Crystal record: CdSnCl4 (C2/m)

This crystal was derived from PbSnCl4 (C2/m; itself made from PbI2 by substitution) by replacing Pb by Cd.

Structure relaxed by rev-vdW-DF2 in the program Quantum ESPRESSO. Also run on that structure: the hybrid HSE06 (VASP).

Computing times, on virtual CPUs of a shared server
Method | k-points | One run
rev-vdW-DF2 (Quantum ESPRESSO) | 6×6×3 | 2.9 min on 8 CPUs
HSE06 (VASP) | 3×3×2 | not given
One run is the wall time to compute the 6-atom cell from scratch, at fixed geometry with those k-points, plus any analysis of its bands, orbitals and charges, which differs between methods.

The HSE06 k-mesh misses a band edge, which was reached by a step of 0.08 eV along the rev-vdW-DF2 bands. In rev-vdW-DF2, the conduction edge lies off the points of symmetry and was only roughly located, which at times puts the electron mass 10% or more off. In rev-vdW-DF2, the valence edge lies off the points of symmetry and was only roughly located, which at times puts the hole mass 10% or more off.

The crystal is monoclinic (C2/m). Its primitive cell in POSCAR format:
CdSnCl4
1.0
5.8141 -2.0042 -0.1754
5.8141 2.0042 -0.1754
-1.3051 0 7.0154
Cl Sn Cd
4 1 1
Direct
0.8675 0.8675 0.6467
0.6246 0.6246 0.8927
0.3754 0.3754 0.1073
0.1325 0.1325 0.3533
0.5 0.5 0.5
0 0 0

Cd has 6 Cl at 2.66 to 2.68 Å; Sn has 6 Cl at 2.86 to 2.87 Å.

Property | Method and value
Band gap (eV) | rev-vdW-DF2 gives 2.79, HSE06 gives 3.78
Formation energy (eV/atom) | rev-vdW-DF2 gives −1.173
Volume per atom (Å³) | rev-vdW-DF2 gives 27.10
Harmonic-mean electron mass (m_e) | rev-vdW-DF2 gives 0.646
Harmonic-mean hole mass (m_e) | rev-vdW-DF2 gives 1.67

In rev-vdW-DF2 the gap is indirect; the valence edge is mainly Cl p and Sn s; the conduction edge is mainly Sn p and Cd s. LDA in the program VASP has no result, as it relaxes the parent to another structure.